Relaxed structures: Nb4W3

The outermost plane of W on both faces of a (0001) film of Nb4W3 was replaced by V, Cr or Mo. The film has 14 atoms in its cell. They relaxed, at the in-plane lattice that an earlier step gave it.

A (0001) film of Nb4W3, about 13 Å thick ({111} on the underlying cubic axes), relaxed in PBEsol:
14
Lattice="4.541 0 0 -2.2705 3.9326 0 0 0 25.0258" pbc="T T F"
W 2.271 1.311 6.82
Nb 0 2.622 7.428
Nb 0 0 8.219
W 2.271 1.311 9.303
Nb 0 2.622 10.199
Nb 0 0 11.137
W 2.271 1.311 12.057
W 0 2.622 12.969
Nb 0 0 13.889
Nb 2.271 1.311 14.827
W 0 2.622 15.723
Nb 0 0 16.807
Nb 2.271 1.311 17.598
W 0 2.622 18.205

A (0001) film of Nb4W3, about 13 Å thick ({111} on the underlying cubic axes), relaxed in r2SCAN:
14
Lattice="4.541 0 0 -2.2705 3.9326 0 0 0 25.0258" pbc="T T F"
W 2.271 1.311 6.748
Nb 0 2.622 7.359
Nb 0 0 8.167
W 2.271 1.311 9.25
Nb 0 2.622 10.167
Nb 0 0 11.121
W 2.271 1.311 12.05
W 0 2.622 12.976
Nb 0 0 13.904
Nb 2.271 1.311 14.859
W 0 2.622 15.776
Nb 0 0 16.859
Nb 2.271 1.311 17.666
W 0 2.622 18.278

A (0001) film of Nb4W3, about 13 Å thick ({111} on the underlying cubic axes), with V for the outermost W, spin-polarized, relaxed in PBEsol:
14
Lattice="4.541 0 0 -2.2705 3.9326 0 0 0 24.385" pbc="T T F"
V 2.271 1.311 6.545
Nb 0 2.622 7.116
Nb 0 0 7.95
W 2.271 1.311 8.985
Nb 0 2.622 9.878
Nb 0 0 10.82
W 2.271 1.311 11.736
W 0 2.622 12.649
Nb 0 0 13.565
Nb 2.271 1.311 14.507
W 0 2.622 15.4
Nb 0 0 16.435
Nb 2.271 1.311 17.269
V 0 2.622 17.84

A (0001) film of Nb4W3, about 13 Å thick ({111} on the underlying cubic axes), with V for the outermost W, spin-polarized, relaxed in r2SCAN (doubtful):
14
Lattice="4.541 0 0 -2.2705 3.9326 0 0 0 24.385" pbc="T T F"
V 2.271 1.311 6.346
Nb 0 2.622 7.013
Nb 0 0 7.908
W 2.271 1.311 8.912
Nb 0 2.622 9.834
Nb 0 0 10.807
W 2.271 1.311 11.727
W 0 2.622 12.658
Nb 0 0 13.578
Nb 2.271 1.311 14.551
W 0 2.622 15.473
Nb 0 0 16.477
Nb 2.271 1.311 17.372
V 0 2.622 18.039

A (0001) film of Nb4W3, about 13 Å thick ({111} on the underlying cubic axes), with Cr for the outermost W, relaxed in PBEsol:
14
Lattice="4.541 0 0 -2.2705 3.9326 0 0 0 24.385" pbc="T T F"
Cr 2.271 1.311 6.638
Nb 0 2.622 7.129
Nb 0 0 7.926
W 2.271 1.311 8.967
Nb 0 2.622 9.887
Nb 0 0 10.814
W 2.271 1.311 11.739
W 0 2.622 12.646
Nb 0 0 13.571
Nb 2.271 1.311 14.498
W 0 2.622 15.418
Nb 0 0 16.459
Nb 2.271 1.311 17.256
Cr 0 2.622 17.747

A (0001) film of Nb4W3, about 13 Å thick ({111} on the underlying cubic axes), with Cr for the outermost W, relaxed in r2SCAN:
14
Lattice="4.541 0 0 -2.2705 3.9326 0 0 0 24.385" pbc="T T F"
Cr 2.271 1.311 6.567
Nb 0 2.622 7.058
Nb 0 0 7.869
W 2.271 1.311 8.913
Nb 0 2.622 9.857
Nb 0 0 10.798
W 2.271 1.311 11.735
W 0 2.622 12.65
Nb 0 0 13.587
Nb 2.271 1.311 14.528
W 0 2.622 15.472
Nb 0 0 16.516
Nb 2.271 1.311 17.327
Cr 0 2.622 17.818

A (0001) film of Nb4W3, about 13 Å thick ({111} on the underlying cubic axes), with Mo for the outermost W, relaxed in PBEsol:
14
Lattice="4.541 0 0 -2.2705 3.9326 0 0 0 24.385" pbc="T T F"
Mo 2.271 1.311 6.495
Nb 0 2.622 7.113
Nb 0 0 7.925
W 2.271 1.311 8.974
Nb 0 2.622 9.881
Nb 0 0 10.817
W 2.271 1.311 11.731
W 0 2.622 12.654
Nb 0 0 13.568
Nb 2.271 1.311 14.504
W 0 2.622 15.411
Nb 0 0 16.46
Nb 2.271 1.311 17.272
Mo 0 2.622 17.89

A (0001) film of Nb4W3, about 13 Å thick ({111} on the underlying cubic axes), with Mo for the outermost W, relaxed in r2SCAN:
14
Lattice="4.541 0 0 -2.2705 3.9326 0 0 0 24.385" pbc="T T F"
Mo 2.271 1.311 6.416
Nb 0 2.622 7.045
Nb 0 0 7.875
W 2.271 1.311 8.921
Nb 0 2.622 9.849
Nb 0 0 10.803
W 2.271 1.311 11.724
W 0 2.622 12.661
Nb 0 0 13.582
Nb 2.271 1.311 14.536
W 0 2.622 15.464
Nb 0 0 16.51
Nb 2.271 1.311 17.34
Mo 0 2.622 17.969
